Zr3Co2Al (Fd-3m)

The starting structure is that of Zr3Au2Al (Fd-3m), with Au replaced by Co.

VASP relaxed the atoms and the lattice in PBE, with PBE PAW potentials (Al, Co, Zr_sv), a 520 eV cutoff, Gaussian smearing of 0.1 eV and 4×4×4 k-points along the computed cell's own vectors. The spins are collinear and spin–orbit coupling is left out, so no moment has an orbital part. An atom's moment is the part within a sphere round it, so the atoms' moments needn't add up to the cell's.

Computing times, on virtual CPUs of a shared Intel Xeon server
Method | k-points | Work | Runs | Total CPU time
PBE (VASP) | 4×4×4 | 1 cell of 24 atoms, relaxed | 4 | 3.2 h
A total includes any relaxation, mostly from another method's geometry, and further runs for band edges, spin states, other properties or references, whose cells and meshes can differ.

The PBE formation energy is against the pure elements, each relaxed by the same method, and has no fitted corrections. In a test on known compounds, such values lay typically 0.05 eV per atom from measured enthalpies, and over 0.18 in one case of ten. It doesn't show whether the crystal is stable against other compounds.

The crystal is cubic (Fd-3m). Its 24-atom cell in extended XYZ format, in Å:
24
Lattice="0 5.882 5.882 5.882 0 5.882 5.882 5.882 0" pbc="T T T"
Al 1.47 4.411 4.411
Al 4.411 1.47 4.411
Al 4.411 4.411 1.47
Al 1.47 1.47 1.47
Co 10.8 6.846 6.846
Co 6.846 10.8 6.846
Co 6.846 6.846 10.8
Co 10.8 10.8 10.8
Co 3.905 1.977 1.977
Co 1.977 3.905 1.977
Co 1.977 1.977 3.905
Co 3.905 3.905 3.905
Zr 5.882 5.882 3.567
Zr 5.882 5.882 8.197
Zr 5.882 3.567 5.882
Zr 5.882 8.197 5.882
Zr 3.567 5.882 5.882
Zr 8.197 5.882 5.882
Zr 8.823 8.823 11.138
Zr 8.823 8.823 6.508
Zr 8.823 11.138 8.823
Zr 8.823 6.508 8.823
Zr 11.138 8.823 8.823
Zr 6.508 8.823 8.823

Spin moments in μB, in the same order of atoms:
PBE: 0.00 0.00 0.00 0.00 0.00 0.00 0.00 0.00 0.00 0.00 0.00 0.00 0.00 0.00 0.00 0.00 0.00 0.00 0.00 0.00 0.00 0.00 0.00 0.00

Property | Method and value
Net spin moment of the 24-atom cell | PBE gives 0.01 μB
Formation energy | PBE gives −0.379 eV/atom
Volume | PBE gives 16.96 Å³ per atom

In PBE the state given has no atom with a moment of 0.1 μB or more, and no gap or one of under 0.1 eV. Its spins started with sizes of 2.5 μB on Co. The crystal was first relaxed from a start with parallel spins, and two other patterns of signs were then tried at that geometry. Both ended with much the same moments as the first. An order that wasn't tried may lie lower. The relaxation kept the symmetry of the atoms and their starting spins. Any distortions of under 0.02 Å were then averaged out.